Computed properties of CoNi4Ag3 (P4mm)

CoNi4Ag3 was built from CoNi4Cu3 (Cmm2; itself made from Cu by substitution) by replacing Cu by Ag.

Structure relaxed by PBEsol in the program VASP. Also run on that structure: MVS (VASP) and r2SCAN (VASP). Relaxed separately: the machine-learned potential PET-OMat-S.

Computing times, on virtual CPUs of a shared Intel Xeon server
Method | k-points | One run
PBEsol (VASP) | 9×9×8 | not given
MVS (VASP) | 9×9×8 | not given
r2SCAN (VASP) | 9×9×8 | not given
PET-OMat-S | n/a | under 1 s on 1 CPU
PBEsol+DMFT (w2dynamics) | 12×12×6 | 14 min on 16 CPUs
One run is the wall time to compute the 8-atom cell from scratch, at fixed geometry with those k-points, plus any analysis of its bands, orbitals and charges, which differs between methods. DMFT's k-points and times are for primitive cells, which can have fewer atoms, and one run covers its bands and all the iterations of its loop.

The cell's proportions changed by 95% as it relaxed. MVS is the meta-GGA “made very simple”, a forerunner of SCAN. The density of states is a broadened average over interpolated bands, and can be 20% or more from the value at the Fermi level itself. The spins were started parallel, and another order may lie lower.

data_CoNi4Ag3
_symmetry_space_group_name_H-M 'P4mm'
_symmetry_Int_Tables_number 99
_cell_length_a 3.749
_cell_length_b 3.749
_cell_length_c 7.271
_cell_angle_alpha 90
_cell_angle_beta 90
_cell_angle_gamma 90
loop_
_atom_site_label
_atom_site_fract_x
_atom_site_fract_y
_atom_site_fract_z
Co1 0 0 0.785
Ni1 0 0.5 0.9833
Ni2 0.5 0.5 0.7788
Ni3 0 0 0.2152
Ag1 0.5 0.5 0.2296
Ag2 0 0.5 0.5123

At 0 K, PET-OMat-S finds no imaginary vibration in a supercell of 32 atoms. In PBEsol it is unstable against its elements.

Formation energy (eV/atom): PBEsol gives 0.210, PET-OMat-S gives 0.210
Spin moment per atom (μB): PBEsol gives 0.47, MVS gives 0.57, r2SCAN gives 0.54
Volume per atom (Å³): PBEsol gives 12.78, PET-OMat-S gives 13.40
Bulk modulus (GPa): PET-OMat-S gives 136
Density of states at E_F (states/eV per atom): PBEsol gives 1.07, MVS gives 0.98, r2SCAN gives 0.79

It has no band gap in PBEsol, and the states at the Fermi level are mainly Ni d and Co d. Dynamical mean-field theory (PBEsol+DMFT in w2dynamics; U = 7.3 eV and J = 0.88 eV on Co d; U = 8.5 eV and J = 0.93 eV on Ni d) describes the paramagnet at 600 K. Such results depend on U and J. The paramagnet is a bad metal, in which d electrons of Co scatter too strongly to form quasiparticles, so it has no mass enhancement. It has unscreened d moments of up to 1.6 μB.